Relaxed structures: FeVO4

In FeVO4, one V atom in 4 was replaced by Zr, Sn or W. All runs used one cell of 24 atoms, in which the atoms and the lattice relaxed.

Zr substituting for V in FeVO4 (I-4m2), 1 in 4, spin-polarized, relaxed in PBEsol:
{"group": "Fmm2", "cell": {"a": 11.743, "b": 11.744, "c": 16.236}, "sites": [["Fe", "8c", 0, 0.2409, 0.4953], ["Fe", "8d", 0.2409, 0, 0.7547], ["O", "8c", 0, 0.1171, 0.5629], ["O", "8c", 0, 0.1334, 0.0542], ["O", "8d", 0.1171, 0, 0.6871], ["O", "8d", 0.1334, 0, 0.1957], ["O", "16e", 0.1306, 0.2355, 0.4345], ["O", "16e", 0.2355, 0.1306, 0.8156], ["V", "4a", 0, 0, 0.625], ["V", "8b", 0.25, 0.25, 0.375], ["Zr", "4a", 0, 0, 0.125]]}

Sn substituting for V in FeVO4 (I-4m2), 1 in 4, spin-polarized, relaxed in PBEsol:
{"group": "Fmm2", "cell": {"a": 11.56, "b": 11.573, "c": 16.646}, "sites": [["Fe", "8c", 0, 0.2412, 0.746], ["Fe", "8d", 0.2413, 0, 0.0041], ["O", "8c", 0, 0.1197, 0.8152], ["O", "8c", 0, 0.1303, 0.3014], ["O", "8d", 0.12, 0, 0.9346], ["O", "8d", 0.1299, 0, 0.4492], ["O", "16e", 0.1298, 0.2338, 0.6836], ["O", "16e", 0.2337, 0.1298, 0.0663], ["Sn", "4a", 0, 0, 0.375], ["V", "4a", 0, 0, 0.875], ["V", "8b", 0.25, 0.25, 0.1249]]}

W substituting for V in FeVO4 (I-4m2), 1 in 4, spin-polarized, relaxed in PBEsol:
{"group": "I-42m", "cell": {"a": 8.253, "c": 16.423}, "sites": [["Fe", "8i", 0.2417, 0.2417, 0.8709], ["O", "8i", 0.1192, 0.1192, 0.9395], ["O", "8i", 0.1242, 0.1242, 0.4374], ["O", "16j", 0.1169, 0.3777, 0.81], ["V", "2a", 0, 0, 0], ["V", "4d", 0, 0.5, 0.25], ["W", "2b", 0, 0, 0.5]]}

W substituting for V in FeVO4 (I-4m2), 1 in 4, spin-polarized, relaxed in r2SCAN:
{"group": "I-42m", "cell": {"a": 8.295, "c": 16.452}, "sites": [["Fe", "8i", 0.2418, 0.2418, 0.6291], ["O", "8i", 0.1187, 0.1187, 0.5602], ["O", "8i", 0.1234, 0.1234, 0.0623], ["O", "16j", 0.1167, 0.3792, 0.6901], ["V", "2b", 0, 0, 0.5], ["V", "4d", 0, 0.5, 0.25], ["W", "2a", 0, 0, 0]]}
